Relaxed structures: Tl2Te5

In Tl2Te5, every Tl atom was replaced by B or In. Each began in the structure of Tl2Te5, and the atoms and the lattice relaxed within its symmetry.

Tl2Te5 (I4/m), relaxed in PW91 (SIESTA):
{"group": "I4/m", "cell": {"a": 8.159, "c": 7.637}, "sites": [["Te", "2a", 0, 0, 0], ["Te", "8h", 0.1866, 0.2918, 0.5], ["Tl", "4d", 0, 0.5, 0.25]]}

B2Te5 (I4/m), relaxed in r2SCAN (GPAW):
{"group": "I4/m", "cell": {"a": 7.895, "c": 6.139}, "sites": [["B", "4d", 0, 0.5, 0.25], ["Te", "2a", 0, 0, 0], ["Te", "8h", 0.1475, 0.654, 0.5]]}

B2Te5 (I4/m), relaxed in PW91 (SIESTA):
{"group": "I4/m", "cell": {"a": 7.884, "c": 6.173}, "sites": [["B", "4d", 0, 0.5, 0.25], ["Te", "2a", 0, 0, 0], ["Te", "8h", 0.1449, 0.6626, 0.5]]}

In2Te5 (I4/m), relaxed in PW91 (SIESTA):
{"group": "I4/m", "cell": {"a": 8.186, "c": 7.491}, "sites": [["In", "4d", 0, 0.5, 0.25], ["Te", "2a", 0, 0, 0], ["Te", "8h", 0.1799, 0.3032, 0.5]]}
